Relaxed structures: WSnTe4

Hydrostatic pressure was applied to WSnTe4. The atoms and the lattice relaxed at each pressure.

WSnTe4 (P3m1), at 1.5 GPa, relaxed in rev-vdW-DF2 (VASP):
{"group": "P3m1", "cell": {"a": 3.689, "c": 13.896}, "sites": [["Sn", "1b", "1/3", "2/3", 0.6235], ["Te", "1a", 0, 0, 0.0001], ["Te", "1a", 0, 0, 0.4713], ["Te", "1b", "1/3", "2/3", 0.2534], ["Te", "1c", "2/3", "1/3", 0.775], ["W", "1c", "2/3", "1/3", 0.1268]]}

WSnTe4 (P3m1), at 3 GPa, relaxed in rev-vdW-DF2 (VASP):
{"group": "P3m1", "cell": {"a": 3.63, "c": 13.861}, "sites": [["Sn", "1b", "1/3", "2/3", 0.6236], ["Te", "1a", 0, 0, 0.468], ["Te", "1a", 0, 0, 0.998], ["Te", "1b", "1/3", "2/3", 0.2553], ["Te", "1c", "2/3", "1/3", 0.7785], ["W", "1c", "2/3", "1/3", 0.1267]]}

WSnTe4 (P3m1), at 4.5 GPa, relaxed in rev-vdW-DF2 (VASP):
{"group": "P3m1", "cell": {"a": 3.575, "c": 13.86}, "sites": [["Sn", "1b", "1/3", "2/3", 0.6238], ["Te", "1a", 0, 0, 0.4648], ["Te", "1a", 0, 0, 0.9964], ["Te", "1b", "1/3", "2/3", 0.2571], ["Te", "1c", "2/3", "1/3", 0.7813], ["W", "1c", "2/3", "1/3", 0.1267]]}
